Relaxed structures: Li3Lu2ScTe6

In Li3Lu2ScTe6, every Te atom was replaced by S or Se. Each began in the structure of Li3Lu2ScTe6, and the atoms and the lattice relaxed within its symmetry.

Li3Lu2ScTe6 (P-31m), relaxed in WC (GPAW):
{"group": "P-31m", "cell": {"a": 7.189, "c": 6.945}, "sites": [["Li", "1a", 0, 0, 0], ["Li", "2c", "1/3", "2/3", 0], ["Lu", "2d", "1/3", "2/3", 0.5], ["Sc", "1b", 0, 0, 0.5], ["Te", "6k", 0, 0.3272, 0.2483]]}

Li3Lu2ScS6 (P-31m), relaxed in PBEsol (our DFT code):
{"group": "P-31m", "cell": {"a": 6.387, "c": 6.263}, "sites": [["Li", "1a", 0, 0, 0], ["Li", "2c", "1/3", "2/3", 0], ["Lu", "2d", "1/3", "2/3", 0.5], ["S", "6k", 0, 0.3262, 0.2555], ["Sc", "1b", 0, 0, 0.5]]}

Li3Lu2ScSe6 (P-31m), relaxed in PBEsol (our DFT code):
{"group": "P-31m", "cell": {"a": 6.671, "c": 6.516}, "sites": [["Li", "1a", 0, 0, 0], ["Li", "2c", "1/3", "2/3", 0], ["Lu", "2d", "1/3", "2/3", 0.5], ["Sc", "1b", 0, 0, 0.5], ["Se", "6k", 0, 0.3265, 0.2518]]}

Li3Lu2ScSe6 (P-31m), relaxed in WC (GPAW):
{"group": "P-31m", "cell": {"a": 6.682, "c": 6.539}, "sites": [["Li", "1a", 0, 0, 0], ["Li", "2c", "1/3", "2/3", 0], ["Lu", "2d", "1/3", "2/3", 0.5], ["Sc", "1b", 0, 0, 0.5], ["Se", "6k", 0, 0.3264, 0.2527]]}
